Relaxed structures: SiGeN2O

Films of SiGeN2O with (100) faces were cut to different thicknesses. Each has the bulk's composition, and bare surfaces. Indices refer to the conventional cell of the ordered crystal (P21). The in-plane lattice was held at the bulk's, and all atoms relaxed.

The (100) surface of SiGeN2O (P21), 4.8 Å film, relaxed in LDA:
10
Lattice="4.9511 0 0 0 5.3472 0 0 0 16.3257" pbc="T T F"
N 0.569 1.292 6.552
Si 4.001 1.623 6.98
O 3.37 3.081 6.962
N 3.093 0.44 7.749
Ge 1.308 0.581 7.971
Ge 3.783 4.202 8.354
N 0.618 4.342 8.576
Si 1.526 3.159 9.346
O 0.894 1.701 9.364
N 3.045 3.49 9.774

The (100) surface of SiGeN2O (P21), 9.5 Å film, relaxed in LDA:
20
Lattice="4.9511 0 0 0 5.3472 0 0 0 21.0891" pbc="T T F"
N 0.576 1.274 6.553
Si 4.009 1.576 6.981
O 3.319 3.01 7.046
N 3.092 0.389 7.715
Ge 1.318 0.6 8.001
Ge 3.819 4.188 8.294
N 0.639 4.332 8.583
O 1.071 1.717 9.37
Si 1.343 3.266 9.746
N 3.022 3.646 9.829
N 0.546 3.527 11.26
Si 3.819 3.907 11.343
O 3.547 0.109 11.719
N 3.115 2.841 12.507
Ge 1.343 2.985 12.795
Ge 3.793 1.226 13.088
N 0.616 1.437 13.374
O 0.844 4.163 14.043
Si 1.533 0.25 14.108
N 3.051 0.552 14.536

The (100) surface of SiGeN2O (P21), 14.3 Å film, relaxed in LDA:
30
Lattice="4.9511 0 0 0 5.3472 0 0 0 25.8524" pbc="T T F"
N 0.579 1.275 6.551
Si 4.013 1.578 6.98
O 3.324 3.013 7.044
N 3.096 0.392 7.715
Ge 1.321 0.602 8
Ge 3.823 4.191 8.293
N 0.643 4.335 8.583
O 1.074 1.721 9.368
Si 1.343 3.27 9.75
N 3.024 3.65 9.828
N 0.547 3.525 11.262
Si 3.821 3.871 11.346
O 3.477 0.04 11.799
N 3.116 2.795 12.484
Ge 1.349 2.996 12.811
Ge 3.825 1.221 13.041
N 0.64 1.422 13.368
O 1.002 4.177 14.053
Si 1.346 0.346 14.507
N 3.023 0.693 14.59
N 0.549 0.567 16.025
Si 3.819 0.947 16.103
O 3.549 2.496 16.485
N 3.118 5.229 17.27
Ge 1.347 0.026 17.559
Ge 3.796 3.615 17.852
N 0.62 3.825 18.137
O 0.848 1.204 18.808
Si 1.537 2.639 18.873
N 3.054 2.942 19.302

The (100) surface of SiGeN2O (P21), 19.1 Å film, relaxed in LDA:
40
Lattice="4.9511 0 0 0 5.3472 0 0 0 30.6158" pbc="T T F"
N 0.58 1.268 6.554
Si 4.014 1.571 6.982
O 3.325 3.006 7.047
N 3.097 0.385 7.717
Ge 1.322 0.596 8.003
Ge 3.824 4.184 8.294
N 0.644 4.328 8.584
O 1.075 1.714 9.37
Si 1.345 3.263 9.752
N 3.026 3.644 9.829
N 0.549 3.521 11.264
Si 3.823 3.868 11.346
O 3.479 0.037 11.798
N 3.118 2.794 12.487
Ge 1.351 2.994 12.813
Ge 3.827 1.219 13.04
N 0.642 1.418 13.367
O 1.006 4.174 14.058
Si 1.345 0.345 14.512
N 3.024 0.695 14.589
N 0.548 0.566 16.027
Si 3.82 0.916 16.104
O 3.481 2.434 16.558
N 3.118 5.19 17.249
Ge 1.352 0.042 17.576
Ge 3.827 3.615 17.802
N 0.642 3.815 18.129
O 1.004 1.224 18.818
Si 1.347 2.74 19.269
N 3.025 3.087 19.352
N 0.55 2.964 20.787
Si 3.82 3.345 20.864
O 3.551 4.894 21.245
N 3.12 2.28 22.032
Ge 1.349 2.424 22.321
Ge 3.798 0.665 22.613
N 0.621 0.876 22.899
O 0.849 3.603 23.569
Si 1.538 5.037 23.634
N 3.056 5.34 24.062
